Relaxed structures: Mg2CdZnSe4

In Mg2CdZnSe4, every Mg atom was replaced by Be or Ca. Each began in the structure of Mg2CdZnSe4, and the atoms and the lattice relaxed within its symmetry.

Mg2CdZnSe4 (R3m), relaxed in r2SCAN (our DFT code):
{"group": "R3m", "cell": {"a": 4.185, "c": 41.154}, "sites": [["Cd", "3a", 0, 0, 0.7509], ["Mg", "3a", 0, 0, 0.5025], ["Mg", "3a", 0, 0, 0.997], ["Se", "3a", 0, 0, 0.0594], ["Se", "3a", 0, 0, 0.3097], ["Se", "3a", 0, 0, 0.5652], ["Se", "3a", 0, 0, 0.8152], ["Zn", "3a", 0, 0, 0.2501]]}

Mg2CdZnSe4 (R3m), relaxed in LDA (VASP):
{"group": "R3m", "cell": {"a": 4.127, "c": 40.589}, "sites": [["Cd", "3a", 0, 0, 0.751], ["Mg", "3a", 0, 0, 0.5025], ["Mg", "3a", 0, 0, 0.9971], ["Se", "3a", 0, 0, 0.0597], ["Se", "3a", 0, 0, 0.3095], ["Se", "3a", 0, 0, 0.5654], ["Se", "3a", 0, 0, 0.8149], ["Zn", "3a", 0, 0, 0.2499]]}

Mg2CdZnSe4 (R3m), relaxed in MS-PBEl (VASP):
{"group": "R3m", "cell": {"a": 4.219, "c": 41.418}, "sites": [["Cd", "3a", 0, 0, 0.249], ["Mg", "3a", 0, 0, 0.003], ["Mg", "3a", 0, 0, 0.4976], ["Se", "3a", 0, 0, 0.1847], ["Se", "3a", 0, 0, 0.4349], ["Se", "3a", 0, 0, 0.6904], ["Se", "3a", 0, 0, 0.9402], ["Zn", "3a", 0, 0, 0.7503]]}

Be2CdZnSe4 (R3m), relaxed in PBEsol (our DFT code):
{"group": "R3m", "cell": {"a": 3.862, "c": 38.672}, "sites": [["Be", "3a", 0, 0, 0.0032], ["Be", "3a", 0, 0, 0.4966], ["Cd", "3a", 0, 0, 0.2474], ["Se", "3a", 0, 0, 0.1803], ["Se", "3a", 0, 0, 0.4397], ["Se", "3a", 0, 0, 0.6868], ["Se", "3a", 0, 0, 0.9465], ["Zn", "3a", 0, 0, 0.7494]]}

Be2CdZnSe4 (R3m), relaxed in LDA (VASP):
{"group": "R3m", "cell": {"a": 3.833, "c": 38.363}, "sites": [["Be", "3a", 0, 0, 0.5033], ["Be", "3a", 0, 0, 0.9967], ["Cd", "3a", 0, 0, 0.7527], ["Se", "3a", 0, 0, 0.0535], ["Se", "3a", 0, 0, 0.3131], ["Se", "3a", 0, 0, 0.5603], ["Se", "3a", 0, 0, 0.8198], ["Zn", "3a", 0, 0, 0.2506]]}

Be2CdZnSe4 (R3m), relaxed in MS-PBEl (VASP):
{"group": "R3m", "cell": {"a": 3.91, "c": 39.148}, "sites": [["Be", "3a", 0, 0, 0.003], ["Be", "3a", 0, 0, 0.4964], ["Cd", "3a", 0, 0, 0.2476], ["Se", "3a", 0, 0, 0.1805], ["Se", "3a", 0, 0, 0.4397], ["Se", "3a", 0, 0, 0.6869], ["Se", "3a", 0, 0, 0.9464], ["Zn", "3a", 0, 0, 0.7494]]}

Be2CdZnSe4 (R3m), relaxed in HSE06 (VASP):
{"group": "R3m", "cell": {"a": 3.891, "c": 38.97}, "sites": [["Be", "3a", 0, 0, 0.0029], ["Be", "3a", 0, 0, 0.4965], ["Cd", "3a", 0, 0, 0.2476], ["Se", "3a", 0, 0, 0.1804], ["Se", "3a", 0, 0, 0.44], ["Se", "3a", 0, 0, 0.6867], ["Se", "3a", 0, 0, 0.9465], ["Zn", "3a", 0, 0, 0.7495]]}

Ca2CdZnSe4 (R3m), relaxed in PBEsol (our DFT code):
{"group": "R3m", "cell": {"a": 4.315, "c": 43.925}, "sites": [["Ca", "3a", 0, 0, 0.503], ["Ca", "3a", 0, 0, 0.9986], ["Cd", "3a", 0, 0, 0.7507], ["Se", "3a", 0, 0, 0.0632], ["Se", "3a", 0, 0, 0.3058], ["Se", "3a", 0, 0, 0.568], ["Se", "3a", 0, 0, 0.8103], ["Zn", "3a", 0, 0, 0.2504]]}

Ca2CdZnSe4 (R3m), relaxed in LDA (VASP):
{"group": "R3m", "cell": {"a": 4.261, "c": 43.628}, "sites": [["Ca", "3a", 0, 0, 0.0013], ["Ca", "3a", 0, 0, 0.4967], ["Cd", "3a", 0, 0, 0.2492], ["Se", "3a", 0, 0, 0.1898], ["Se", "3a", 0, 0, 0.432], ["Se", "3a", 0, 0, 0.6944], ["Se", "3a", 0, 0, 0.9369], ["Zn", "3a", 0, 0, 0.7497]]}

Ca2CdZnSe4 (R3m), relaxed in MS-PBEl (VASP):
{"group": "R3m", "cell": {"a": 4.428, "c": 44.465}, "sites": [["Ca", "3a", 0, 0, 0.0018], ["Ca", "3a", 0, 0, 0.4976], ["Cd", "3a", 0, 0, 0.2497], ["Se", "3a", 0, 0, 0.19], ["Se", "3a", 0, 0, 0.4318], ["Se", "3a", 0, 0, 0.6936], ["Se", "3a", 0, 0, 0.9368], ["Zn", "3a", 0, 0, 0.7486]]}

Ca2CdZnSe4 (R3m), relaxed in HSE06 (VASP):
{"group": "R3m", "cell": {"a": 4.384, "c": 44.142}, "sites": [["Ca", "3a", 0, 0, 0.0017], ["Ca", "3a", 0, 0, 0.4973], ["Cd", "3a", 0, 0, 0.2494], ["Se", "3a", 0, 0, 0.1895], ["Se", "3a", 0, 0, 0.4322], ["Se", "3a", 0, 0, 0.6938], ["Se", "3a", 0, 0, 0.9368], ["Zn", "3a", 0, 0, 0.7494]]}
